Relaxed structures: Hf2Sn2Se3S5

In Hf2Sn2Se3S5, one S atom in 10 (site 1 of 5) was replaced by N, P or As. All runs used one cell of 24 atoms, in which the atoms and the lattice relaxed.

Hf2Sn2Se3S5 (P1), relaxed in PBE+D3(BJ):
24
Lattice="3.6921 6.3841 -0.0419 3.6922 -6.3841 0.0422 -1.8466 -3.1142 -11.9537" pbc="T T T"
Sn 1.846 -5.216 -10.462
Sn 0 -2.027 -10.506
Sn 3.692 -2.027 -10.506
Sn 1.846 1.168 -10.504
S 1.846 -7.341 -8.995
S 1.846 -0.957 -9.037
Se -0.001 -4.135 -8.835
Se 3.692 -4.135 -8.835
Se 0 -0.016 -6.041
Se 3.692 -0.016 -6.041
S 1.846 3.175 -5.864
S 1.846 -3.209 -5.822
Hf 3.692 -4.25 -4.394
Hf 1.846 -1.082 -4.409
Hf 5.538 -1.082 -4.409
Hf 3.692 2.134 -4.436
S 3.692 -2.113 -2.998
S 1.846 1.06 -3.025
S 5.538 1.06 -3.025
S 3.692 4.271 -3.04
Se 1.846 -3.167 -0.149
Se 5.538 -3.167 -0.148
S 3.692 -6.381 0.03
S 3.692 0.003 -0.012

N substituting for S (site 1 of 5) in Hf2Sn2Se3S5 (P1), 1 in 10, spin-polarized, relaxed in PBE+D3(BJ):
24
Lattice="3.6584 6.3627 -0.0144 3.6593 -6.3632 -0.0001 -1.8056 -3.1685 -11.7366" pbc="T T T"
Sn 1.852 -5.261 -10.252
Sn 0.021 -2.08 -10.315
Sn 3.681 -2.085 -10.303
Sn 1.85 1.1 -10.304
S 1.86 -7.391 -8.805
S 1.849 -1.015 -8.833
Se 0.013 -4.18 -8.64
Se 3.696 -4.197 -8.628
Se 3.666 0.011 -5.979
Se 0.004 -0.011 -5.853
S 1.795 -3.227 -5.774
S 1.876 3.137 -5.78
Hf 5.353 -1.188 -4.252
Hf 3.666 2.115 -4.299
Hf 3.667 -4.079 -4.246
Hf 1.985 -1.19 -4.248
N 3.669 -2.134 -3.533
S 1.838 1.022 -2.917
S 5.5 1.024 -2.923
S 3.67 4.227 -2.905
Se 1.845 -3.148 -0.196
Se 5.46 -3.14 -0.21
S 3.649 -6.351 -0.039
S 3.658 0 -0.038

P substituting for S (site 1 of 5) in Hf2Sn2Se3S5 (P1), 1 in 10, relaxed in PBE+D3(BJ):
24
Lattice="3.6959 6.391 -0.0328 3.6953 -6.3906 0.0297 -1.8429 -3.1372 -11.6731" pbc="T T T"
Sn 0.009 -2.039 -10.278
Sn 3.709 -2.038 -10.276
Sn 1.859 1.162 -10.269
Sn 1.861 -5.229 -10.232
S 1.862 -7.361 -8.775
S 1.856 -0.97 -8.807
Se 0.012 -4.151 -8.608
Se 3.71 -4.154 -8.61
Se -0.007 -0.034 -5.907
Se 3.689 -0.033 -5.927
S 1.846 3.167 -5.752
S 1.838 -3.226 -5.724
Hf 3.69 -4.239 -4.276
Hf 1.861 -1.112 -4.281
Hf 5.519 -1.111 -4.281
Hf 3.691 2.124 -4.316
S 1.852 1.049 -2.923
S 5.53 1.051 -2.924
S 3.691 4.245 -2.923
P 3.688 -2.137 -2.812
Se 1.863 -3.152 -0.212
Se 5.542 -3.153 -0.214
S 3.703 0.014 -0.069
S 3.7 -6.374 -0.03

As substituting for S (site 1 of 5) in Hf2Sn2Se3S5 (P1), 1 in 10, relaxed in PBE+D3(BJ):
24
Lattice="3.6985 6.3997 -0.0345 3.6987 -6.3998 0.0356 -1.8509 -3.1345 -11.7208" pbc="T T T"
Sn 1.854 -5.234 -10.273
Sn 0 -2.04 -10.315
Sn 3.705 -2.039 -10.313
Sn 1.852 1.169 -10.303
S 1.854 -7.365 -8.813
S 1.849 -0.968 -8.844
Se 0.006 -4.154 -8.645
Se 3.7 -4.155 -8.648
Se -0.005 -0.031 -5.95
Se 3.692 -0.033 -5.948
S 1.844 3.179 -5.774
S 1.845 -3.222 -5.742
Hf 3.694 -4.263 -4.313
Hf 1.841 -1.096 -4.319
Hf 5.546 -1.095 -4.32
Hf 3.694 2.131 -4.343
S 1.851 1.056 -2.952
S 5.535 1.057 -2.951
S 3.693 4.258 -2.952
As 3.69 -2.131 -2.704
Se 1.858 -3.162 -0.203
Se 5.552 -3.165 -0.201
S 3.705 0.012 -0.059
S 3.703 -6.388 -0.015
